K2SeCl4 (I4/mmm)

This crystal was derived from K2TeI4 (I4/mmm) by replacing I by Cl, then replacing Te by Se.

HSE06: hybrid DFT (our DFT code), gave the structure
r2SCAN: meta-GGA DFT (our DFT code), relaxed for itself
SevenNet-l3i5: machine-learned potential, relaxed for itself
LAK: meta-GGA DFT (VASP), relaxed for itself

Computing times, on virtual CPUs of a shared AMD EPYC server
Method | k-points | One run
HSE06 (our DFT code) | 5×5×5 | 68 s on 2 CPUs
HSE06 (VASP) | 3×3×3 | not given
r2SCAN (our DFT code) | 5×5×5 | 30 s on 1 CPU
LAK (VASP) | 5×5×5 | not given
PBE0 (our DFT code) | 3×3×3 | 47 s on 1 CPU
SevenNet-l3i5 | n/a | under 1 s on 1 CPU
One run is the wall time to compute the 7-atom cell from scratch, at fixed geometry with those k-points, plus any analysis of its bands, orbitals and charges, which differs between methods. Semilocal runs correct the energies, forces and stresses of HSE06 (VASP) and PBE0 (our DFT code) for a coarse k-mesh, and a single run's time leaves them out.

The crystal is tetragonal (I4/mmm). Its primitive cell in extended XYZ format, in Å:
7
Lattice="-3.6184 3.6184 4.1835 3.6184 -3.6184 4.1835 3.6184 3.6184 -4.1835" pbc="T T T"
K 0 3.618 2.092
K 3.618 0 2.092
Se 0 0 0
Cl 1.727 1.727 0
Cl 1.892 1.892 4.184
Cl 1.892 -1.892 4.184
Cl -1.892 1.892 4.184

K has 8 Cl at 3.31 Å; Se has 4 Cl at 2.44 Å.

Property | Method and value
Band gap (eV) | HSE06 gives 3.44, r2SCAN gives 2.45, LAK gives 2.49
Formation energy (eV/atom) | HSE06 gives −1.315, r2SCAN gives −1.443, SevenNet-l3i5 gives −1.291, LAK gives −1.484
Volume per atom (Å³) | HSE06 gives 31.30, r2SCAN gives 29.99, SevenNet-l3i5 gives 31.74, LAK gives 29.02
Bulk modulus (GPa) | SevenNet-l3i5 gives 10
Harmonic-mean electron mass (m_e) | LAK gives 0.738
Shear modulus (GPa) | SevenNet-l3i5 gives 5
Debye temperature from elasticity (K) | SevenNet-l3i5 gives 163
Highest TO phonon at Γ (cm⁻¹) | HSE06 gives 270, r2SCAN gives 262, SevenNet-l3i5 gives 251

In HSE06 the gap is indirect. The cohesive energies that follow leave out zero-point motion and spin-orbit coupling. Auxiliary-field quantum Monte Carlo (AFQMC, in our DFT code with VASP) gives a cohesive energy of 2.81 ± 0.08 eV/atom at the HSE06 geometry, while PBEsol gives 2.92, r2SCAN gives 2.79, Hartree-Fock gives 1.67 and the RPA on Hartree-Fock's orbitals gives 2.56.

At 0 K, HSE06 finds no imaginary vibration at the zone centre.